Computed properties of CdZn3STe3 (Pmm2)

The starting structure is that of ZnTe (F-43m), with 1/4 of the Te replaced by S and 1/4 of the Zn replaced by Cd in one ordered arrangement.

How was it computed?
Structure relaxed by PBE in the program VASP. Also run on that structure: the hybrid HSE03 (VASP) and r2SCAN+rVV10 (VASP). Relaxed separately: the machine-learned potential PET-MAD-S 1.6.

Computing times, on virtual CPUs of a shared server
Method | k-points | One run
PBE (VASP) | 6×3×4 | 1.7 min on 1 CPU
r2SCAN+rVV10 (VASP) | 6×3×4 | 12 min on 2 CPUs
HSE03 (VASP) | 3×2×3 | 5.3 min on 2 CPUs
PET-MAD-S 1.6 | n/a | under 1 s on 1 CPU
One run is the wall time to compute the 8-atom cell from scratch, at fixed geometry with those k-points, plus any analysis of its bands, orbitals and charges, which differs between methods.

Spin-orbit coupling is left out of the properties listed below, though the crystal holds Te. The formation energy's elemental references include the S8 molecule.

Where are the atoms?
The crystal is orthorhombic (Pmm2). Its primitive cell in extended XYZ format, in Å:
8
Lattice="4.3126 0 0 0 8.7239 0 0 0 6.0428" pbc="T T T"
S 0 0 1.469
Zn 0 6.81 2.921
Zn 0 1.913 2.921
Zn 2.156 0 0.219
Cd 2.156 4.362 5.962
Te 2.156 6.745 4.481
Te 0 4.362 1.718
Te 2.156 1.979 4.481

Cd has 4 Te at 2.81 Å.

What is known of its stability?
At 0 K, PET-MAD-S 1.6 finds no imaginary vibration in a supercell of 32 atoms.

What does the calculation predict?
Property | Method and value
Band gap (eV) | PBE gives 0.51, HSE03 gives 1.19, r2SCAN+rVV10 gives 0.93
Formation energy (eV/atom) | PBE gives −0.487, PET-MAD-S 1.6 gives −0.636
Volume per atom (Å³) | PBE gives 28.42, PET-MAD-S 1.6 gives 27.47
Bulk modulus (GPa) | PET-MAD-S 1.6 gives 48
Harmonic-mean electron mass (m_e) | PBE gives 0.080, r2SCAN+rVV10 gives 0.117

In PBE the gap is nearly direct; the valence edge is mainly Te p; the conduction edge is mainly Zn s and Te s.